Computed properties of Sc6Zn6SnPb2 (C2/m)

This crystal was built from Sc2Zn2Sn (Cmmm) by replacing 66.7% of the Sn by Si in an ordered pattern, then replacing Si by Pb.

r2SCAN: meta-GGA DFT (VASP), gave the structure
HSE06: hybrid DFT (VASP), at the r2SCAN geometry
PBEsol: plane-wave DFT (VASP), relaxed for itself

Computing times, on virtual CPUs of a shared Intel Xeon server
Method | k-points | One run
r2SCAN (VASP) | 6×5×5 | not given
r2SCAN (GPAW) | 6×5×5 | 35 min on 8 CPUs
PBEsol (VASP) | 6×5×5 | not given
mBEEF (VASP) | 6×5×5 | not given
HSE06 (VASP) | 6×6×6 | not given
One run is the wall time to compute the 15-atom cell from scratch, at fixed geometry with those k-points, plus any analysis of its bands, orbitals and charges, which differs between methods. HSE06 (VASP) takes its exact exchange from every second k-point along each axis.

HSE06 tends to make a metal's bands too wide and its moments too large, so a GGA is often nearer to measurement. The density of states is a broadened average over interpolated bands, and can be 20% or more from the value at the Fermi level itself.

Formation energy (eV/atom): r2SCAN gives −0.445, PBEsol gives −0.423
Volume per atom (Å³): r2SCAN gives 19.68, PBEsol gives 19.11
Density of states within 0.4 eV of E_F (states/eV per atom): r2SCAN gives 0.68, HSE06 gives 0.56, PBEsol gives 0.74

It has no band gap in r2SCAN, and the states at the Fermi level are mainly Sc d. It has none in HSE06 either.

At 0 K, the machine-learned potential SevenNet-l3i5 finds no imaginary vibration in a supercell of 30 atoms.

The crystal is monoclinic (C2/m). Its primitive cell in extended XYZ format, in Å:
15
Lattice="-4.2918 0 3.3613 2.146 -6.8214 3.3615 2.146 6.8214 3.3615" pbc="T T T"
Sc 0 1.7 6.723
Sc 2.135 -5.1 3.354
Sc 0.011 1.722 3.369
Sc 0 -1.7 6.723
Sc 2.135 5.1 3.354
Sc 0.011 -1.722 3.369
Zn -2.152 -2.814 5.013
Zn 2.146 -2.773 5.042
Zn 0.006 4.008 5.071
Zn -2.152 2.814 5.013
Zn 2.146 2.773 5.042
Zn 0.006 -4.008 5.071
Pb -2.153 0 5.051
Pb 2.153 0 8.394
Sn 2.146 0 5.042